Relaxed structures: TiCo2Al2

The amount of Ge in TiCo2Al2 was varied, by putting it in place of one Al atom (8-fold site) in cells of 25 and 10 atoms. In each cell the atoms and the lattice relaxed.

Ge substituting for Al (8-fold site) in TiCo2Al2 (I4mm), 10% Ge, relaxed in PBEsol (VASP):
{"group": "I4", "cell": {"a": 6.256, "c": 15.927}, "sites": [["Al", "2a", 0, 0, 0.014], ["Al", "8c", 0.0953, 0.7015, 0.6977], ["Al", "8c", 0.0997, 0.6991, 0.5169], ["Co", "2a", 0, 0, 0.6068], ["Co", "2a", 0, 0, 0.7912], ["Co", "8c", 0.0987, 0.7042, 0.1085], ["Co", "8c", 0.0993, 0.7028, 0.2894], ["Ge", "2a", 0, 0, 0.1983], ["Ti", "2a", 0, 0, 0.3901], ["Ti", "8c", 0.0996, 0.6988, 0.8875]]}

Ge substituting for Al (8-fold site) in TiCo2Al2 (I4mm), 25% Ge, spin-polarized, relaxed in PBEsol (VASP):
10
Lattice="2.7698 2.7698 0 2.77 -2.77 0 -1.3849 -1.3849 -8.1459" pbc="T T T"
Ti 0 0 -6.339
Ti 2.77 0 -6.312
Co 1.385 -1.385 -4.676
Co 1.385 1.385 -4.673
Ge 0 0 -3.23
Al 2.77 0 -3.227
Co 1.385 -1.385 -1.796
Co 1.385 1.385 -1.79
Al 0 0 -0.259
Al 2.77 0 -0.282
